Relaxed structures: SrScF5

In SrScF5, every Sc atom was replaced by Ga, Y, Lu or Bi. Each began in the structure of SrScF5, and the atoms and the lattice relaxed within its symmetry.

SrScF5 (Immm), unstable to distortion according to a learned potential, relaxed in PBEsol (GPAW):
{"group": "Immm", "cell": {"a": 4.058, "b": 6.905, "c": 8.646}, "sites": [["F", "2d", 0, 0.5, 0], ["F", "4h", 0, 0.2941, 0.5], ["F", "4i", 0, 0, 0.2717], ["Sc", "2c", 0, 0, 0.5], ["Sr", "2a", 0, 0, 0]]}

SrScF5 (Immm), unstable to distortion according to a learned potential, relaxed in r2SCAN (VASP):
{"group": "Immm", "cell": {"a": 4.083, "b": 6.918, "c": 8.698}, "sites": [["F", "2d", 0, 0.5, 0], ["F", "4h", 0, 0.2945, 0.5], ["F", "4i", 0, 0, 0.2718], ["Sc", "2c", 0, 0, 0.5], ["Sr", "2a", 0, 0, 0]]}

SrGaF5 (Immm), unstable to distortion according to a learned potential, relaxed in PBEsol (GPAW):
{"group": "Immm", "cell": {"a": 3.956, "b": 6.711, "c": 8.449}, "sites": [["F", "2d", 0, 0.5, 0], ["F", "4h", 0, 0.2875, 0.5], ["F", "4i", 0, 0, 0.2779], ["Ga", "2c", 0, 0, 0.5], ["Sr", "2a", 0, 0, 0]]}

SrGaF5 (Immm), unstable to distortion according to a learned potential, relaxed in r2SCAN (VASP):
{"group": "Immm", "cell": {"a": 3.943, "b": 6.693, "c": 8.424}, "sites": [["F", "2d", 0, 0.5, 0], ["F", "4h", 0, 0.2844, 0.5], ["F", "4i", 0, 0, 0.2809], ["Ga", "2c", 0, 0, 0.5], ["Sr", "2a", 0, 0, 0]]}

SrYF5 (Immm), unstable to distortion according to a learned potential, relaxed in PBEsol (GPAW):
{"group": "Immm", "cell": {"a": 4.27, "b": 7.14, "c": 8.932}, "sites": [["F", "2d", 0, 0.5, 0], ["F", "4h", 0, 0.3051, 0.5], ["F", "4i", 0, 0, 0.2615], ["Sr", "2a", 0, 0, 0], ["Y", "2c", 0, 0, 0.5]]}

SrYF5 (Immm), unstable to distortion according to a learned potential, relaxed in r2SCAN (VASP):
{"group": "Immm", "cell": {"a": 4.299, "b": 7.155, "c": 8.99}, "sites": [["F", "2d", 0, 0.5, 0], ["F", "4h", 0, 0.3061, 0.5], ["F", "4i", 0, 0, 0.2615], ["Sr", "2a", 0, 0, 0], ["Y", "2c", 0, 0, 0.5]]}

SrLuF5 (Immm), unstable to distortion according to a learned potential, relaxed in PBEsol (GPAW):
{"group": "Immm", "cell": {"a": 4.228, "b": 7.085, "c": 8.88}, "sites": [["F", "2d", 0, 0.5, 0], ["F", "4h", 0, 0.3032, 0.5], ["F", "4i", 0, 0, 0.263], ["Lu", "2c", 0, 0, 0.5], ["Sr", "2a", 0, 0, 0]]}

SrLuF5 (Immm), unstable to distortion according to a learned potential, relaxed in r2SCAN (VASP):
{"group": "Immm", "cell": {"a": 4.247, "b": 7.096, "c": 8.929}, "sites": [["F", "2d", 0, 0.5, 0], ["F", "4h", 0, 0.3034, 0.5], ["F", "4i", 0, 0, 0.2634], ["Lu", "2c", 0, 0, 0.5], ["Sr", "2a", 0, 0, 0]]}

SrBiF5 (Immm), unstable to distortion according to a learned potential, relaxed in PBEsol (GPAW):
{"group": "Immm", "cell": {"a": 4.437, "b": 7.258, "c": 9.117}, "sites": [["Bi", "2c", 0, 0, 0.5], ["F", "2d", 0, 0.5, 0], ["F", "4h", 0, 0.3137, 0.5], ["F", "4i", 0, 0, 0.2552], ["Sr", "2a", 0, 0, 0]]}

SrBiF5 (Immm), unstable to distortion according to a learned potential, relaxed in r2SCAN (VASP):
{"group": "Immm", "cell": {"a": 4.452, "b": 7.266, "c": 9.167}, "sites": [["Bi", "2c", 0, 0, 0.5], ["F", "2d", 0, 0.5, 0], ["F", "4h", 0, 0.3141, 0.5], ["F", "4i", 0, 0, 0.2558], ["Sr", "2a", 0, 0, 0]]}

SrLuF5 (Immm), held on the lattice of SrScF5, relaxed in HSE06 (VASP):
{"group": "Immm", "cell": {"a": 4.08, "b": 6.986, "c": 8.698}, "sites": [["F", "2d", 0, 0.5, 0], ["F", "4h", 0, 0.3052, 0.5], ["F", "4i", 0, 0, 0.261], ["Lu", "2c", 0, 0, 0.5], ["Sr", "2a", 0, 0, 0]]}

SrLuF5 (Immm), held on the lattice of SrScF5, relaxed in PBEsol (GPAW):
{"group": "Immm", "cell": {"a": 4.058, "b": 6.905, "c": 8.646}, "sites": [["F", "2d", 0, 0.5, 0], ["F", "4h", 0, 0.3065, 0.5], ["F", "4i", 0, 0, 0.261], ["Lu", "2c", 0, 0, 0.5], ["Sr", "2a", 0, 0, 0]]}

SrLuF5 (Immm), held on the lattice of SrScF5, relaxed in r2SCAN (VASP):
{"group": "Immm", "cell": {"a": 4.083, "b": 6.919, "c": 8.698}, "sites": [["F", "2d", 0, 0.5, 0], ["F", "4h", 0, 0.3066, 0.5], ["F", "4i", 0, 0, 0.2614], ["Lu", "2c", 0, 0, 0.5], ["Sr", "2a", 0, 0, 0]]}
